Relaxed structures: Ba3Ti2InO9

One point defect at a time was put into Ba3Ti2InO9: O vacancy (next to 1 In and 1 Ti); Ti vacancy; Ti interstitial. The perfect cell has 30 atoms. Its lattice was held, and the atoms relaxed.

Ba3Ti2InO9 (P-3m1), spin-polarized, relaxed in r2SCAN:
{"group": "P-3m1", "cell": {"a": 5.768, "c": 7.09}, "sites": [["Ba", "1a", 0, 0, 0], ["Ba", "2d", "1/3", "2/3", 0.3281], ["In", "1b", 0, 0, 0.5], ["O", "3e", 0, 0.5, 0], ["O", "6i", 0.1743, 0.3485, 0.6789], ["Ti", "2d", "1/3", "2/3", 0.8258]]}

Ba3Ti2InO9 (P-3m1), spin-polarized, relaxed in PBEsol:
{"group": "P-3m1", "cell": {"a": 5.734, "c": 7.04}, "sites": [["Ba", "1a", 0, 0, 0], ["Ba", "2d", "1/3", "2/3", 0.6709], ["In", "1b", 0, 0, 0.5], ["O", "3e", 0, 0.5, 0], ["O", "6i", 0.1744, 0.3487, 0.3204], ["Ti", "2d", "1/3", "2/3", 0.1686]]}

A neutral O vacancy (next to 1 In and 1 Ti) in Ba3Ti2InO9 (P-3m1), 30-atom cell, spin-polarized, relaxed in r2SCAN:
29
Lattice="5.7684 0 0 -2.8842 4.9956 0 0 0 14.1808" pbc="T T T"
O 1.419 2.511 0.069
Ti 2.873 1.672 1.152
O 4.238 0.883 2.213
Ba 0.01 3.325 2.229
O 1.545 0.817 2.401
O 2.949 3.249 2.401
In 5.643 0.073 3.448
Ba 2.898 1.657 4.694
O -0.014 1.759 4.792
O 1.354 4.128 4.792
Ti 0.172 3.231 6.104
O -1.467 2.591 6.927
O -0.093 4.971 6.927
O 1.432 2.504 7.135
Ba -2.874 4.99 7.144
Ti 2.913 1.649 8.364
O 4.322 0.835 9.256
O 1.554 0.847 9.352
O 2.928 3.227 9.352
Ba 0 3.33 9.546
In -2.879 4.993 10.669
Ba 2.87 1.674 11.926
O -0.004 1.751 11.893
O -1.371 4.122 11.882
O 1.365 4.124 11.893
Ti -0.029 3.347 12.99
O 2.845 0.029 14.176
Ba 5.758 0.006 14.17
O 4.282 2.517 14.176

A neutral O vacancy (next to 1 In and 1 Ti) in Ba3Ti2InO9 (P-3m1), 30-atom cell, spin-polarized, relaxed in PBEsol:
29
Lattice="5.7336 0 0 -2.8668 4.9655 0 0 0 14.0797" pbc="T T T"
O 1.408 2.498 0.078
Ti 2.86 1.659 1.147
O 4.235 0.865 2.179
Ba 0.014 3.302 2.213
O 1.559 0.802 2.397
O 2.951 3.214 2.397
In 5.621 0.065 3.435
Ba 2.883 1.646 4.661
O -0.023 1.757 4.759
O 1.334 4.107 4.759
Ti 0.158 3.219 6.056
O -1.487 2.584 6.869
O -0.114 4.961 6.869
O 1.407 2.498 7.094
Ba -2.856 4.959 7.099
Ti 2.895 1.639 8.285
O 4.303 0.826 9.171
O 1.545 0.839 9.282
O 2.913 3.208 9.282
Ba 0 3.31 9.488
In -2.862 4.962 10.587
O -0.002 1.739 11.813
Ba 2.851 1.664 11.841
O -1.36 4.095 11.797
O 1.36 4.098 11.813
Ti -0.029 3.327 12.907
O 2.824 0.029 14.075
Ba 5.725 0.005 14.066
O 4.254 2.505 14.075

A neutral Ti vacancy in Ba3Ti2InO9 (P-3m1), 30-atom cell, spin-polarized, relaxed in r2SCAN:
29
Lattice="5.7684 0 0 -2.8842 4.9956 0 0 0 14.1808" pbc="T T T"
Ti 2.884 1.665 1.15
O 1.514 0.874 2.185
O 4.254 0.874 2.185
O 2.884 3.247 2.185
Ba 0 3.33 2.378
In 0 0 3.339
O 0 1.566 4.74
Ba 2.884 1.665 4.669
O -1.528 4.213 4.74
O 1.528 4.213 4.74
Ba 0 0 6.99
O 2.884 0.387 7.079
O 1.777 2.304 7.079
O 3.991 2.304 7.079
Ti 2.884 1.665 8.632
O 1.469 0.848 9.456
O 4.299 0.848 9.456
O 2.884 3.299 9.456
Ba 0 3.33 9.575
In 0 0 10.733
O 0 1.762 11.91
O -1.359 4.115 11.91
O 1.359 4.115 11.91
Ba 2.884 1.665 11.961
Ti 0 3.33 13.025
Ba 0 0 14.141
O -1.437 2.501 14.159
O 1.437 2.501 14.159
O 0 4.989 14.159

A neutral Ti vacancy in Ba3Ti2InO9 (P-3m1), 30-atom cell, spin-polarized, relaxed in PBEsol:
29
Lattice="5.7336 0 0 -2.8668 4.9655 0 0 0 14.0797" pbc="T T T"
Ti 2.867 1.655 1.143
O 1.499 0.865 2.188
O 4.235 0.865 2.188
O 2.867 3.235 2.188
Ba 0 3.31 2.411
In 0 0 3.383
Ba 2.867 1.655 4.642
O 0 1.633 4.696
O -1.452 4.149 4.696
O 1.452 4.149 4.696
Ba 0 0 6.905
O 2.867 0.364 7
O 1.748 2.301 7
O 3.985 2.301 7
Ti 2.867 1.655 8.531
O 1.458 0.842 9.367
O 4.275 0.842 9.367
O 2.867 3.282 9.367
Ba 0 3.31 9.5
In 0 0 10.651
O 0 1.752 11.831
O -1.35 4.09 11.831
O 1.35 4.09 11.831
Ba 2.867 1.655 11.874
Ti 0 3.31 12.95
Ba 0 0 14.065
O 2.867 0.001 14.068
O 1.434 2.482 14.068
O 4.299 2.482 14.068

A neutral Ti interstitial in Ba3Ti2InO9 (P-3m1), 30-atom cell, spin-polarized, relaxed in r2SCAN:
31
Lattice="5.7684 0 0 -2.8842 4.9956 0 0 0 14.1808" pbc="T T T"
O 3.959 2.286 0.068
Ti 2.501 1.444 0.928
O 0.932 0.538 1.774
Ba -0.499 3.042 2.062
O 3.366 0.53 2.519
O 2.142 2.65 2.519
In 2.146 4.569 3.264
Ti 1.451 0.838 3.614
O 0.498 1.988 4.723
O -0.914 4.433 4.723
Ba 3.501 2.021 5.144
O 1.778 4.357 5.288
Ti 0.386 3.553 6.117
O 3.056 0.141 7.187
Ba 0.301 0.174 7.202
O 1.65 2.576 7.187
O -1.142 2.671 7.157
Ti 3.009 1.737 8.415
O 4.387 0.95 9.388
O 3.016 3.324 9.388
Ba 0.077 3.375 9.428
O 1.646 0.95 9.474
In 0.029 0.017 10.599
Ba 2.843 1.641 11.773
O 1.241 4.047 11.775
O -0.152 1.662 11.901
O -1.521 4.033 11.901
Ti -0.074 3.288 12.821
Ba 2.629 4.848 13.925
O 1.206 2.422 14.088
O -0.184 4.829 14.088

A neutral Ti interstitial in Ba3Ti2InO9 (P-3m1), 30-atom cell, spin-polarized, relaxed in PBEsol:
31
Lattice="5.7336 0 0 -2.8668 4.9655 0 0 0 14.0797" pbc="T T T"
O 3.957 2.285 0.061
Ti 2.499 1.443 0.916
O 0.925 0.534 1.749
Ba -0.488 3.029 2.05
O 3.331 0.531 2.514
O 2.126 2.619 2.514
In 2.137 4.544 3.252
Ti 1.459 0.842 3.566
O 0.491 1.98 4.674
O -0.907 4.401 4.674
Ba 3.475 2.006 5.112
O 1.785 4.341 5.278
Ti 0.371 3.525 6.059
O 3.02 0.14 7.132
O 1.631 2.545 7.132
O -1.142 2.651 7.106
Ba 0.299 0.172 7.166
Ti 2.988 1.725 8.342
O 4.367 0.947 9.31
O 3.004 3.309 9.31
O 1.641 0.947 9.42
Ba 0.076 3.354 9.356
In 0.025 0.015 10.526
Ba 2.827 1.632 11.682
O 1.224 4.017 11.684
O -0.164 1.643 11.832
O -1.526 4.002 11.832
Ti -0.082 3.263 12.741
Ba 2.612 4.819 13.819
O 1.209 2.418 13.994
O -0.168 4.803 13.994
